Relaxed structures from a DFT study of Ru on Mo's site in MoTe2 (P63/mmc)

They can include metastable forms and reference structures, such as a clean host or a free molecule. Learned potentials proposed many of the starting structures, and made any amorphous part.

A periodic cell (Mo37RuTe76, charge +1, atomic moments summing to 0.9 μB), relaxed in r2SCAN+rVV10:
114
Lattice="-12.3977 -9.2029 0 -14.1688 6.1353 0 -7.0844 0 -14.1809" pbc="T T T"
Te -10.634 -2.046 -12.457
Te -21.251 4.064 -12.459
Te -17.695 4.087 -12.46
Te -26.565 -5.097 -12.423
Te -23.019 -5.093 -12.44
Te -19.482 -5.051 -12.447
Te -15.943 -5.097 -12.438
Te -28.361 -2.037 -12.44
Te -24.81 -2.031 -12.437
Te -21.259 -2.016 -12.434
Te -17.701 -2.019 -12.433
Te -14.155 -2.029 -12.429
Te -26.575 1.029 -12.427
Te -23.032 1.03 -12.43
Te -19.471 1.034 -12.431
Te -15.922 1.035 -12.435
Te -12.371 1.034 -12.44
Te -17.789 -8.171 -12.342
Te -8.778 1.031 -12.344
Mo -15.941 -7.13 -10.635
Ru -19.484 -6.949 -10.636
Mo -28.36 -4.077 -10.636
Mo -24.786 -4.068 -10.637
Mo -21.239 -4.067 -10.637
Mo -17.724 -4.072 -10.636
Mo -14.178 -4.078 -10.635
Mo -8.851 -1.118 -10.635
Mo -26.588 -1.022 -10.636
Mo -23.039 -1.014 -10.637
Mo -19.479 -1.008 -10.637
Mo -15.927 -1.007 -10.637
Mo -12.372 -1.007 -10.636
Mo -21.251 2.049 -10.635
Mo -14.147 2.049 -10.637
Mo -24.805 2.06 -10.635
Mo -17.692 2.063 -10.635
Mo -10.623 2.078 -10.637
Mo -19.478 5.015 -10.635
Te -17.79 -8.171 -8.93
Te -8.778 1.032 -8.929
Te -14.166 4.104 -8.851
Te -23.021 -5.093 -8.834
Te -19.484 -5.05 -8.826
Te -15.944 -5.096 -8.833
Te -12.405 -5.107 -8.844
Te -28.36 -2.037 -8.832
Te -24.81 -2.031 -8.837
Te -21.259 -2.017 -8.839
Te -17.701 -2.019 -8.841
Te -14.156 -2.029 -8.843
Te -10.635 -2.047 -8.814
Te -23.031 1.028 -8.841
Te -19.47 1.031 -8.841
Te -15.92 1.034 -8.838
Te -12.37 1.034 -8.834
Te -21.25 4.063 -8.811
Te -17.695 4.087 -8.81
Te -19.481 -7.157 -5.337
Te -15.944 -7.158 -5.342
Te -12.399 -7.158 -5.344
Te -24.796 -4.092 -5.341
Te -21.254 -4.088 -5.339
Te -17.711 -4.089 -5.339
Te -14.17 -4.089 -5.341
Te -10.626 -4.091 -5.342
Te -23.025 -1.022 -5.341
Te -19.483 -1.022 -5.34
Te -15.94 -1.022 -5.341
Te -12.397 -1.023 -5.341
Te -8.854 -1.019 -5.341
Te -5.313 -1.019 -5.34
Te -21.255 2.043 -5.339
Te -17.711 2.045 -5.342
Te -14.167 2.046 -5.342
Te -10.621 2.043 -5.343
Te -15.94 5.112 -5.341
Mo -14.169 -8.179 -3.548
Mo -23.024 -5.114 -3.546
Mo -19.482 -5.112 -3.543
Mo -15.939 -5.114 -3.544
Mo -12.397 -5.112 -3.547
Mo -8.857 -5.115 -3.543
Mo -24.797 -2.045 -3.548
Mo -21.255 -2.043 -3.544
Mo -17.711 -2.044 -3.544
Mo -14.169 -2.044 -3.545
Mo -10.625 -2.045 -3.546
Mo -7.084 -2.045 -3.546
Mo -19.481 1.022 -3.545
Mo -15.939 1.023 -3.546
Mo -12.395 1.023 -3.547
Mo -8.853 1.024 -3.542
Mo -5.312 1.025 -3.541
Mo -17.711 4.091 -3.545
Mo -14.168 4.09 -3.545
Te -12.398 -7.157 -1.752
Te -14.168 -4.089 -1.75
Te -7.084 -4.091 -1.75
Te -12.397 -1.022 -1.75
Te -17.71 2.045 -1.75
Te -14.168 2.044 -1.751
Te -15.936 -7.158 -1.747
Te -24.796 -4.089 -1.75
Te -21.255 -4.089 -1.75
Te -17.71 -4.09 -1.749
Te -10.627 -4.09 -1.75
Te -23.031 -1.025 -1.747
Te -19.483 -1.022 -1.749
Te -15.94 -1.021 -1.748
Te -8.854 -1.023 -1.749
Te -5.314 -1.023 -1.749
Te -10.627 2.045 -1.749
Te -7.083 2.047 -1.745
Te -15.94 5.115 -1.749

A periodic cell (Mo17RuTe36), relaxed in r2SCAN+rVV10:
54
Lattice="10.6266 0 0 5.3133 9.2029 0 0 0 14.1809" pbc="T T T"
Te 5.311 1.014 1.72
Te 7.076 4.109 1.721
Te 5.326 7.146 1.718
Te 8.884 7.177 1.691
Te 12.385 7.16 1.721
Te 1.769 0.989 1.811
Te 3.547 4.096 1.768
Te 10.591 4.104 1.807
Te 8.921 1.063 1.878
Mo 3.577 2.027 3.542
Mo 6.991 2.098 3.542
Ru 10.733 2.106 3.54
Mo 5.336 5.128 3.54
Mo 8.771 5.204 3.541
Mo 12.396 5.15 3.54
Mo 7.12 8.065 3.543
Mo 14.17 8.073 3.54
Mo 10.623 8.18 3.541
Te 8.923 1.062 5.203
Te 1.766 0.989 5.274
Te 3.547 4.097 5.313
Te 10.592 4.105 5.272
Te 5.31 1.014 5.363
Te 7.076 4.111 5.36
Te 5.324 7.143 5.362
Te 8.885 7.176 5.393
Te 12.386 7.159 5.36
Te 3.538 2.042 8.839
Te 7.082 2.044 8.841
Te 10.624 2.042 8.837
Te 5.308 5.109 8.839
Te 8.851 5.11 8.84
Te 12.393 5.109 8.838
Te 7.08 8.18 8.841
Te 10.625 8.183 8.844
Te 14.167 8.18 8.839
Mo 1.77 1.028 10.634
Mo 5.316 1.029 10.635
Mo 8.861 1.027 10.634
Mo 3.543 4.092 10.633
Mo 7.084 4.094 10.634
Mo 10.628 4.09 10.632
Mo 5.315 7.158 10.632
Mo 8.858 7.162 10.633
Mo 12.402 7.16 10.632
Te 3.537 2.043 12.429
Te 7.084 2.044 12.428
Te 10.624 2.044 12.429
Te 5.307 5.11 12.426
Te 8.853 5.109 12.425
Te 12.393 5.109 12.427
Te 7.08 8.178 12.425
Te 10.627 8.179 12.424
Te 14.167 8.179 12.426

A periodic cell (Mo17RuTe36, charge +2), relaxed in HSE06:
54
Lattice="10.6266 0 0 5.3133 9.2029 0 0 0 14.1809" pbc="T T T"
Te 3.549 4.099 1.748
Te 7.081 4.102 1.745
Te 8.863 7.167 1.734
Te 1.742 1.03 1.802
Te 5.316 1.028 1.777
Te 8.891 1.041 1.794
Te 10.62 4.074 1.813
Te 5.321 7.149 1.752
Te 12.402 7.163 1.763
Ru 10.624 2.042 3.541
Mo 3.528 2.068 3.541
Mo 7.101 2.068 3.542
Mo 5.312 5.102 3.541
Mo 8.821 5.134 3.542
Mo 12.419 5.108 3.542
Mo 7.087 8.152 3.541
Mo 10.619 8.168 3.54
Mo 14.186 8.176 3.542
Te 1.745 1.029 5.28
Te 5.317 1.028 5.305
Te 8.888 1.04 5.291
Te 3.55 4.097 5.335
Te 7.083 4.101 5.336
Te 10.619 4.072 5.27
Te 5.322 7.146 5.329
Te 8.863 7.166 5.348
Te 12.401 7.162 5.32
Te 3.54 2.042 8.862
Te 7.085 2.042 8.862
Te 10.627 2.045 8.867
Te 5.313 5.113 8.868
Te 8.856 5.112 8.862
Te 12.396 5.113 8.862
Te 7.084 8.183 8.864
Te 10.627 8.18 8.866
Te 14.169 8.181 8.863
Mo 1.775 1.026 10.635
Mo 5.317 1.028 10.632
Mo 8.859 1.026 10.634
Mo 3.543 4.092 10.632
Mo 7.092 4.091 10.631
Mo 10.63 4.095 10.631
Mo 5.317 7.165 10.633
Mo 8.858 7.162 10.633
Mo 12.403 7.162 10.633
Te 3.542 2.045 12.403
Te 7.084 2.044 12.403
Te 10.626 2.047 12.401
Te 5.313 5.111 12.396
Te 8.856 5.112 12.402
Te 12.396 5.113 12.402
Te 7.083 8.181 12.403
Te 10.626 8.182 12.4
Te 14.168 8.181 12.404

A periodic cell (Mo17RuTe36, charge +1, net moment 1 μB), relaxed in HSE06:
54
Lattice="10.6266 0 0 5.3133 9.2029 0 0 0 14.1809" pbc="T T T"
Te 10.629 4.152 1.747
Te 5.314 7.13 1.736
Te 8.875 7.17 1.736
Te 5.314 1.043 1.766
Te 3.542 4.096 1.771
Te 7.102 4.104 1.766
Te 12.385 7.176 1.754
Te 1.68 1.032 1.868
Te 8.94 1.036 1.857
Mo 3.543 2.058 3.542
Mo 7.083 2.066 3.542
Ru 10.617 2.264 3.541
Mo 5.32 5.117 3.542
Mo 8.884 5.136 3.542
Mo 12.373 5.125 3.542
Mo 7.083 8.074 3.541
Mo 14.183 8.091 3.541
Mo 10.619 8.201 3.542
Te 1.681 1.031 5.215
Te 8.941 1.036 5.225
Te 5.314 1.043 5.317
Te 3.543 4.096 5.312
Te 7.102 4.103 5.318
Te 10.629 4.152 5.336
Te 5.314 7.129 5.347
Te 8.875 7.17 5.347
Te 12.386 7.175 5.329
Te 3.539 2.046 8.86
Te 7.086 2.046 8.86
Te 10.626 2.048 8.864
Te 5.313 5.112 8.867
Te 8.855 5.116 8.864
Te 12.398 5.117 8.863
Te 7.084 8.185 8.863
Te 10.627 8.186 8.866
Te 14.169 8.184 8.863
Mo 1.774 1.03 10.634
Mo 5.317 1.033 10.633
Mo 8.859 1.03 10.633
Mo 3.544 4.093 10.633
Mo 7.09 4.093 10.633
Mo 10.631 4.097 10.632
Mo 5.318 7.165 10.633
Mo 8.858 7.165 10.633
Mo 12.403 7.165 10.633
Te 3.54 2.047 12.405
Te 7.086 2.046 12.406
Te 10.626 2.049 12.402
Te 5.313 5.112 12.399
Te 8.856 5.115 12.401
Te 12.398 5.116 12.402
Te 7.084 8.184 12.403
Te 10.627 8.186 12.4
Te 14.169 8.183 12.403

A periodic cell (Mo17RuTe36), relaxed in HSE06:
54
Lattice="10.6266 0 0 5.3133 9.2029 0 0 0 14.1809" pbc="T T T"
Te 10.636 4.189 1.711
Te 5.314 7.082 1.726
Te 5.313 1.051 1.759
Te 3.523 4.081 1.789
Te 7.122 4.092 1.791
Te 8.874 7.176 1.752
Te 12.381 7.186 1.757
Te 1.634 1.016 1.914
Te 8.987 1.018 1.906
Mo 3.545 2.04 3.544
Mo 7.077 2.048 3.544
Ru 10.619 2.384 3.544
Mo 5.312 5.099 3.544
Mo 8.933 5.143 3.544
Mo 12.34 5.135 3.544
Mo 7.047 8.007 3.543
Mo 14.207 8.018 3.543
Mo 10.617 8.228 3.544
Te 1.635 1.015 5.175
Te 8.987 1.016 5.181
Te 5.313 1.051 5.329
Te 3.522 4.081 5.299
Te 7.123 4.092 5.297
Te 8.874 7.176 5.336
Te 12.383 7.187 5.33
Te 10.636 4.19 5.377
Te 5.313 7.082 5.36
Te 3.537 2.036 8.855
Te 7.087 2.035 8.856
Te 10.626 2.04 8.859
Te 5.313 5.099 8.861
Te 8.854 5.108 8.862
Te 12.399 5.109 8.861
Te 7.083 8.176 8.86
Te 10.626 8.179 8.862
Te 14.171 8.175 8.86
Mo 1.772 1.021 10.631
Mo 5.316 1.025 10.63
Mo 8.861 1.021 10.631
Mo 3.544 4.082 10.63
Mo 7.089 4.081 10.63
Mo 10.63 4.088 10.63
Mo 5.318 7.151 10.63
Mo 8.858 7.158 10.631
Mo 12.403 7.159 10.63
Te 3.538 2.037 12.405
Te 7.087 2.036 12.405
Te 10.626 2.04 12.402
Te 5.313 5.099 12.399
Te 8.854 5.107 12.398
Te 12.399 5.108 12.398
Te 7.082 8.175 12.402
Te 10.628 8.179 12.399
Te 14.171 8.173 12.401

A periodic cell (Mo17RuTe36, charge -1, net moment 1 μB), relaxed in HSE06:
54
Lattice="10.6266 0 0 5.3133 9.2029 0 0 0 14.1809" pbc="T T T"
Te 5.366 1.008 1.687
Te 10.611 4.194 1.705
Te 12.376 7.182 1.727
Te 3.495 4.06 1.83
Te 7.095 4.083 1.789
Te 5.314 7.109 1.752
Te 8.892 7.176 1.758
Te 8.966 1.024 1.893
Te 1.657 1.068 1.933
Mo 3.695 1.937 3.542
Mo 7.048 2.021 3.541
Ru 10.561 2.39 3.542
Mo 5.316 5.102 3.542
Mo 8.894 5.124 3.542
Mo 12.282 5.178 3.542
Mo 14.133 8.039 3.541
Mo 7.104 8.051 3.541
Mo 10.657 8.236 3.542
Te 8.966 1.024 5.19
Te 1.658 1.067 5.151
Te 3.496 4.059 5.254
Te 7.095 4.082 5.294
Te 5.315 7.109 5.332
Te 8.892 7.176 5.325
Te 5.367 1.009 5.396
Te 10.611 4.195 5.379
Te 12.376 7.181 5.356
Te 3.539 2.036 8.856
Te 7.09 2.037 8.859
Te 10.628 2.04 8.86
Te 5.312 5.101 8.858
Te 8.852 5.108 8.862
Te 12.401 5.107 8.861
Te 7.084 8.177 8.858
Te 10.627 8.174 8.863
Te 14.172 8.176 8.86
Mo 1.774 1.021 10.633
Mo 5.318 1.021 10.632
Mo 8.863 1.021 10.633
Mo 3.547 4.083 10.632
Mo 7.087 4.085 10.633
Mo 10.63 4.088 10.632
Mo 5.319 7.151 10.631
Mo 8.857 7.158 10.633
Mo 12.405 7.157 10.632
Te 3.541 2.036 12.408
Te 7.089 2.037 12.407
Te 10.628 2.04 12.405
Te 5.312 5.102 12.406
Te 8.853 5.108 12.402
Te 12.402 5.107 12.403
Te 7.083 8.176 12.406
Te 10.628 8.174 12.402
Te 14.173 8.174 12.405

A periodic cell (Mo17RuTe36, charge -2), relaxed in HSE06 with forces of up to 0.13 eV/Å left:
54
Lattice="10.6266 0 0 5.3133 9.2029 0 0 0 14.1809" pbc="T T T"
Te 12.398 7.222 1.623
Te 1.867 0.95 1.693
Te 5.346 0.999 1.749
Te 7.035 4.139 1.727
Te 5.298 7.167 1.789
Te 8.884 7.167 1.787
Te 8.91 1.103 1.929
Te 3.462 4.076 1.858
Te 10.64 3.974 1.961
Ru 10.914 1.803 3.543
Mo 3.54 1.902 3.542
Mo 6.957 2.168 3.542
Mo 5.317 5.114 3.544
Mo 8.724 5.144 3.543
Mo 12.38 5.396 3.542
Mo 14.071 8.094 3.544
Mo 7.093 8.208 3.543
Mo 10.729 8.158 3.542
Te 10.642 3.975 5.124
Te 8.911 1.105 5.157
Te 3.461 4.076 5.228
Te 5.346 0.998 5.334
Te 5.298 7.167 5.3
Te 8.886 7.168 5.296
Te 1.87 0.949 5.393
Te 7.038 4.139 5.358
Te 12.401 7.224 5.461
Te 12.388 5.114 8.85
Te 3.54 2.051 8.864
Te 7.079 2.053 8.857
Te 10.624 2.051 8.85
Te 5.302 5.119 8.85
Te 8.848 5.113 8.861
Te 7.077 8.177 8.858
Te 10.621 8.186 8.858
Te 14.166 8.19 8.86
Mo 1.764 1.025 10.63
Mo 5.321 1.029 10.634
Mo 8.857 1.043 10.63
Mo 3.536 4.109 10.631
Mo 7.072 4.099 10.633
Mo 10.627 4.094 10.632
Mo 5.314 7.159 10.632
Mo 8.853 7.165 10.632
Mo 12.393 7.159 10.629
Te 10.624 2.049 12.409
Te 3.538 2.052 12.399
Te 7.084 2.053 12.409
Te 5.301 5.119 12.413
Te 8.849 5.114 12.405
Te 12.388 5.116 12.412
Te 7.079 8.181 12.406
Te 10.623 8.182 12.405
Te 14.164 8.191 12.4

A periodic cell (Mo17RuTe36), relaxed in HSE06:
54
Lattice="10.6266 0 0 5.3133 9.2029 0 0 0 14.1809" pbc="T T T"
Te 5.344 1.007 1.698
Te 10.619 4.154 1.739
Te 5.314 7.133 1.745
Te 3.529 4.073 1.803
Te 7.091 4.083 1.774
Te 8.879 7.168 1.755
Te 12.385 7.174 1.756
Te 8.914 1.03 1.853
Te 1.685 1.071 1.903
Mo 3.668 1.974 3.542
Mo 7.043 2.026 3.542
Ru 10.552 2.26 3.542
Mo 5.331 5.114 3.541
Mo 8.868 5.118 3.542
Mo 12.345 5.145 3.542
Mo 7.09 8.088 3.542
Mo 14.178 8.093 3.542
Mo 10.636 8.219 3.542
Te 8.915 1.029 5.231
Te 1.686 1.07 5.182
Te 3.529 4.073 5.28
Te 7.092 4.083 5.309
Te 10.619 4.153 5.344
Te 5.315 7.132 5.338
Te 8.878 7.168 5.329
Te 12.385 7.174 5.328
Te 5.344 1.006 5.386
Te 3.54 2.039 8.859
Te 7.088 2.04 8.861
Te 10.627 2.042 8.862
Te 5.313 5.106 8.862
Te 8.855 5.109 8.862
Te 12.4 5.109 8.861
Te 7.085 8.179 8.86
Te 10.628 8.176 8.864
Te 14.171 8.178 8.861
Mo 1.775 1.023 10.632
Mo 5.318 1.024 10.632
Mo 8.862 1.023 10.633
Mo 3.546 4.087 10.632
Mo 7.089 4.088 10.632
Mo 10.631 4.09 10.632
Mo 5.319 7.157 10.632
Mo 8.858 7.159 10.632
Mo 12.405 7.157 10.632
Te 3.541 2.039 12.405
Te 7.088 2.04 12.404
Te 10.628 2.042 12.403
Te 5.313 5.107 12.402
Te 8.855 5.109 12.402
Te 12.4 5.108 12.403
Te 7.084 8.178 12.404
Te 10.628 8.176 12.4
Te 14.171 8.176 12.403

A periodic cell (Mo17RuTe36, charge +2), relaxed in DD-RSH-CAM:
54
Lattice="10.6266 0 0 5.3133 9.2029 0 0 0 14.1809" pbc="T T T"
Te 3.549 4.099 1.744
Te 7.082 4.102 1.741
Te 5.321 7.149 1.748
Te 8.863 7.167 1.73
Te 1.743 1.03 1.798
Te 5.317 1.028 1.773
Te 8.891 1.041 1.79
Te 10.621 4.074 1.809
Te 12.403 7.163 1.759
Ru 10.624 2.042 3.541
Mo 3.527 2.068 3.541
Mo 7.101 2.068 3.542
Mo 5.312 5.102 3.541
Mo 8.821 5.134 3.542
Mo 12.418 5.108 3.542
Mo 7.087 8.152 3.541
Mo 10.619 8.168 3.54
Mo 14.186 8.176 3.542
Te 1.745 1.029 5.284
Te 5.318 1.028 5.309
Te 8.889 1.041 5.295
Te 3.55 4.097 5.338
Te 7.083 4.101 5.34
Te 10.619 4.072 5.274
Te 5.322 7.146 5.333
Te 12.401 7.162 5.324
Te 8.864 7.166 5.352
Te 3.539 2.042 8.858
Te 7.085 2.042 8.858
Te 10.627 2.044 8.863
Te 5.312 5.112 8.864
Te 8.856 5.112 8.858
Te 12.396 5.113 8.858
Te 7.083 8.182 8.86
Te 10.627 8.18 8.862
Te 14.168 8.181 8.859
Mo 1.775 1.026 10.635
Mo 5.317 1.028 10.632
Mo 8.859 1.026 10.634
Mo 3.543 4.092 10.632
Mo 7.092 4.091 10.631
Mo 10.63 4.096 10.631
Mo 5.317 7.166 10.633
Mo 8.858 7.162 10.633
Mo 12.403 7.162 10.633
Te 3.542 2.044 12.407
Te 7.084 2.044 12.407
Te 10.625 2.046 12.405
Te 5.312 5.111 12.4
Te 8.856 5.112 12.406
Te 12.395 5.112 12.407
Te 7.083 8.18 12.407
Te 10.626 8.181 12.404
Te 14.168 8.181 12.408

A periodic cell (Mo17RuTe36, charge +1, net moment 1 μB), relaxed in DD-RSH-CAM:
54
Lattice="10.6266 0 0 5.3133 9.2029 0 0 0 14.1809" pbc="T T T"
Te 10.629 4.151 1.745
Te 5.314 7.129 1.728
Te 8.876 7.17 1.729
Te 12.385 7.176 1.75
Te 5.314 1.043 1.762
Te 3.543 4.098 1.766
Te 7.101 4.106 1.76
Te 1.681 1.032 1.866
Te 8.94 1.036 1.856
Mo 3.544 2.062 3.542
Mo 7.082 2.071 3.542
Ru 10.617 2.261 3.541
Mo 5.32 5.119 3.542
Mo 8.882 5.136 3.542
Mo 12.375 5.124 3.542
Mo 7.082 8.071 3.541
Mo 14.185 8.088 3.541
Mo 10.619 8.2 3.542
Te 1.681 1.031 5.217
Te 8.941 1.036 5.227
Te 5.315 1.043 5.321
Te 3.543 4.096 5.317
Te 7.102 4.105 5.324
Te 10.629 4.15 5.337
Te 12.386 7.176 5.334
Te 5.315 7.128 5.354
Te 8.876 7.17 5.354
Te 3.539 2.046 8.856
Te 7.086 2.046 8.856
Te 10.626 2.048 8.86
Te 5.313 5.112 8.863
Te 8.855 5.116 8.86
Te 12.398 5.116 8.859
Te 7.084 8.185 8.859
Te 10.627 8.186 8.862
Te 14.169 8.184 8.859
Mo 1.774 1.03 10.634
Mo 5.317 1.034 10.633
Mo 8.859 1.03 10.634
Mo 3.544 4.093 10.633
Mo 7.091 4.093 10.633
Mo 10.631 4.097 10.632
Mo 5.318 7.165 10.633
Mo 8.858 7.166 10.633
Mo 12.403 7.165 10.633
Te 3.54 2.047 12.41
Te 7.085 2.046 12.41
Te 10.626 2.049 12.406
Te 5.313 5.112 12.403
Te 8.855 5.115 12.405
Te 12.397 5.116 12.406
Te 7.084 8.184 12.408
Te 10.627 8.186 12.404
Te 14.169 8.183 12.408

A periodic cell (Mo17RuTe36), relaxed in DD-RSH-CAM:
54
Lattice="10.6266 0 0 5.3133 9.2029 0 0 0 14.1809" pbc="T T T"
Te 10.639 4.184 1.701
Te 5.312 7.085 1.716
Te 8.878 7.171 1.744
Te 12.377 7.184 1.749
Te 5.311 1.054 1.759
Te 3.524 4.089 1.784
Te 7.122 4.1 1.787
Te 1.639 1.011 1.917
Te 8.984 1.014 1.911
Mo 3.543 2.052 3.545
Mo 7.078 2.058 3.545
Ru 10.62 2.384 3.546
Mo 5.311 5.104 3.545
Mo 8.938 5.141 3.545
Mo 12.34 5.135 3.545
Mo 7.055 7.996 3.543
Mo 14.198 8.008 3.543
Mo 10.615 8.223 3.544
Te 1.64 1.009 5.175
Te 8.984 1.012 5.18
Te 5.312 1.054 5.33
Te 3.524 4.09 5.306
Te 7.123 4.1 5.303
Te 8.877 7.172 5.344
Te 12.38 7.186 5.339
Te 10.639 4.186 5.39
Te 5.312 7.085 5.37
Te 3.537 2.036 8.85
Te 7.087 2.035 8.85
Te 10.625 2.039 8.853
Te 5.313 5.098 8.855
Te 8.853 5.108 8.855
Te 12.398 5.109 8.855
Te 7.082 8.175 8.855
Te 10.626 8.18 8.857
Te 14.171 8.175 8.855
Mo 1.772 1.022 10.63
Mo 5.316 1.025 10.629
Mo 8.861 1.021 10.63
Mo 3.544 4.082 10.629
Mo 7.089 4.081 10.629
Mo 10.63 4.088 10.628
Mo 5.318 7.15 10.629
Mo 8.859 7.158 10.63
Mo 12.403 7.159 10.629
Te 3.538 2.037 12.408
Te 7.086 2.036 12.409
Te 10.625 2.04 12.406
Te 5.313 5.098 12.403
Te 8.853 5.106 12.402
Te 12.399 5.108 12.402
Te 7.082 8.174 12.405
Te 10.628 8.179 12.404
Te 14.171 8.172 12.404

A periodic cell (Mo17RuTe36, charge -1, net moment 1 μB), relaxed in DD-RSH-CAM:
54
Lattice="10.6266 0 0 5.3133 9.2029 0 0 0 14.1809" pbc="T T T"
Te 5.368 1.013 1.688
Te 10.61 4.182 1.707
Te 5.319 7.114 1.749
Te 12.371 7.182 1.713
Te 3.496 4.069 1.828
Te 7.088 4.088 1.773
Te 8.9 7.17 1.752
Te 8.956 1.02 1.892
Te 1.667 1.065 1.926
Mo 3.689 1.946 3.541
Mo 7.051 2.043 3.542
Ru 10.56 2.368 3.542
Mo 5.324 5.102 3.542
Mo 8.88 5.113 3.541
Mo 12.279 5.189 3.542
Mo 14.121 8.03 3.541
Mo 7.121 8.052 3.541
Mo 10.664 8.233 3.542
Te 8.956 1.02 5.192
Te 1.668 1.063 5.158
Te 3.495 4.068 5.256
Te 7.089 4.088 5.311
Te 5.319 7.114 5.335
Te 8.9 7.169 5.332
Te 5.367 1.013 5.394
Te 10.61 4.182 5.376
Te 12.372 7.183 5.37
Te 3.54 2.036 8.851
Te 7.09 2.037 8.855
Te 10.628 2.04 8.856
Te 5.312 5.101 8.853
Te 8.852 5.108 8.858
Te 12.4 5.107 8.857
Te 7.083 8.176 8.853
Te 10.627 8.176 8.86
Te 14.173 8.176 8.856
Mo 1.775 1.021 10.632
Mo 5.318 1.024 10.632
Mo 8.864 1.022 10.634
Mo 3.547 4.083 10.632
Mo 7.087 4.085 10.632
Mo 10.629 4.089 10.633
Mo 5.319 7.152 10.631
Mo 8.857 7.158 10.633
Mo 12.405 7.157 10.632
Te 3.54 2.036 12.413
Te 7.089 2.038 12.411
Te 10.628 2.04 12.41
Te 5.311 5.102 12.411
Te 8.852 5.108 12.407
Te 12.401 5.106 12.407
Te 7.082 8.176 12.411
Te 10.628 8.175 12.405
Te 14.173 8.173 12.408

A periodic cell (Mo17RuTe36, charge -2), relaxed in DD-RSH-CAM:
54
Lattice="10.6266 0 0 5.3133 9.2029 0 0 0 14.1809" pbc="T T T"
Te 12.395 7.214 1.621
Te 1.865 0.956 1.691
Te 5.347 0.996 1.746
Te 7.038 4.138 1.72
Te 5.3 7.168 1.786
Te 8.881 7.169 1.781
Te 8.912 1.1 1.929
Te 3.468 4.079 1.851
Te 10.635 3.981 1.952
Ru 10.913 1.819 3.543
Mo 3.543 1.911 3.541
Mo 6.957 2.168 3.542
Mo 5.321 5.114 3.543
Mo 8.723 5.148 3.543
Mo 12.381 5.382 3.542
Mo 14.07 8.086 3.544
Mo 7.094 8.212 3.543
Mo 10.726 8.153 3.542
Te 10.637 3.981 5.133
Te 8.913 1.102 5.157
Te 3.467 4.08 5.234
Te 5.347 0.996 5.337
Te 5.299 7.167 5.304
Te 8.883 7.171 5.302
Te 1.869 0.955 5.395
Te 7.04 4.138 5.364
Te 12.399 7.216 5.463
Te 10.624 2.051 8.845
Te 5.302 5.118 8.845
Te 12.387 5.113 8.845
Te 3.539 2.051 8.861
Te 7.079 2.053 8.853
Te 8.847 5.112 8.857
Te 7.077 8.176 8.854
Te 10.621 8.185 8.854
Te 14.166 8.19 8.856
Mo 1.764 1.024 10.63
Mo 5.321 1.029 10.634
Mo 8.858 1.044 10.63
Mo 3.537 4.109 10.631
Mo 7.071 4.098 10.633
Mo 10.627 4.093 10.632
Mo 5.314 7.159 10.632
Mo 8.853 7.165 10.632
Mo 12.394 7.158 10.629
Te 10.624 2.048 12.413
Te 3.538 2.052 12.402
Te 7.085 2.052 12.414
Te 5.301 5.119 12.418
Te 8.848 5.114 12.409
Te 12.387 5.116 12.416
Te 7.079 8.18 12.41
Te 10.624 8.181 12.409
Te 14.164 8.191 12.403

A periodic cell (Mo17RuTe36), relaxed in DD-RSH-CAM:
54
Lattice="10.6266 0 0 5.3133 9.2029 0 0 0 14.1809" pbc="T T T"
Te 5.345 1.008 1.692
Te 10.619 4.151 1.738
Te 5.314 7.133 1.739
Te 8.88 7.168 1.75
Te 12.384 7.177 1.749
Te 8.913 1.028 1.85
Te 3.529 4.075 1.8
Te 7.091 4.084 1.769
Te 1.687 1.07 1.898
Mo 3.668 1.973 3.542
Mo 7.043 2.029 3.542
Ru 10.553 2.256 3.542
Mo 5.333 5.115 3.541
Mo 8.867 5.117 3.542
Mo 12.345 5.151 3.542
Mo 7.091 8.087 3.541
Mo 14.177 8.091 3.542
Mo 10.636 8.219 3.542
Te 8.914 1.028 5.234
Te 1.687 1.069 5.186
Te 3.53 4.075 5.284
Te 7.091 4.084 5.314
Te 10.618 4.15 5.346
Te 5.315 7.132 5.344
Te 8.88 7.167 5.334
Te 12.384 7.177 5.335
Te 5.345 1.007 5.391
Te 3.54 2.039 8.855
Te 7.088 2.04 8.856
Te 10.627 2.041 8.857
Te 5.313 5.106 8.857
Te 8.855 5.109 8.858
Te 12.4 5.109 8.857
Te 7.084 8.179 8.855
Te 10.627 8.177 8.861
Te 14.171 8.177 8.857
Mo 1.775 1.023 10.633
Mo 5.318 1.025 10.632
Mo 8.862 1.023 10.633
Mo 3.547 4.087 10.632
Mo 7.089 4.088 10.632
Mo 10.631 4.09 10.632
Mo 5.319 7.157 10.631
Mo 8.858 7.159 10.632
Mo 12.405 7.157 10.632
Te 3.54 2.039 12.41
Te 7.088 2.04 12.409
Te 10.628 2.041 12.407
Te 5.313 5.106 12.406
Te 8.855 5.108 12.406
Te 12.4 5.108 12.407
Te 7.084 8.178 12.409
Te 10.628 8.176 12.404
Te 14.171 8.176 12.408
